Monoclinic H2YGaO4 from first principles

H2YGaO4 was derived from HAlO2 (Pmn21) by replacing Al by Y, then replacing 50% of the Y by Ga in an ordered pattern.

VASP relaxed the cell in PBE, with PBE PAW potentials (H, O, Ga_d, Y_sv), a 520 eV cutoff, Gaussian smearing of 0.02 eV. That geometry also served for G0W0@PBE (VASP). A copy was also relaxed with the machine-learned potential MACE-MPA-0.

Computing times, on virtual CPUs of a shared server
Method | k-points | One run
PBE (VASP) | 8×6×5 | not given
rSCAN (GPAW) | 8×6×5 | 2.8 min on 4 CPUs
HSE06@PBE (GPAW) | 4×3×3 | 94 s on 2 CPUs
G0W0@PBE (VASP) | 4×3×2 | not given
MACE-MPA-0 | n/a | under 1 s on 1 CPU
One run is the wall time to compute the 8-atom cell from scratch, at fixed geometry with those k-points, plus any analysis of its bands, orbitals and charges, which differs between methods.

The G0W0@PBE k-mesh misses a band edge, which was reached by a step of 0.08 eV along the PBE bands.

Property | Method and value
Band gap (eV) | PBE gives 3.14, G0W0@PBE gives 4.96
Formation energy (eV/atom) | PBE gives −2.028, MACE-MPA-0 gives −2.181
Volume per atom (Å³) | PBE gives 9.97, MACE-MPA-0 gives 10.03
Mean static permittivity | PBE gives 19.3
Bulk modulus (GPa) | PBE gives 115, MACE-MPA-0 gives 115
Harmonic-mean electron mass (m_e) | PBE gives 0.387

In PBE the gap is indirect; the valence edge is mainly O p; the conduction edge is mainly Ga s, O s and Y d. Local-orbital LDA in the program CP2K disagrees on the volume per atom, giving 9.24 Å³.

At 0 K, PBE finds no imaginary vibration at the zone centre. Its PBE energy of mixing from HYO2 and HGaO2 in the Pmn21 structure is +64 meV/atom.

The crystal is monoclinic, Pm (No. 6), with a = 4.683 Å, b = 3.285 Å, c = 5.189 Å, β = 91.6°. Its sites are H 1b (0.194, 1/2, 0.034), 1a (0.824, 0, 0.520); O 1a (0.495, 0, 0.376), 1b (0.460, 1/2, 0.842), 1a (0.005, 0, 0.630), 1b (0.031, 1/2, 0.162); Ga 1b (0.276, 1/2, 0.502); Y 1a (0.715, 0, 0.003).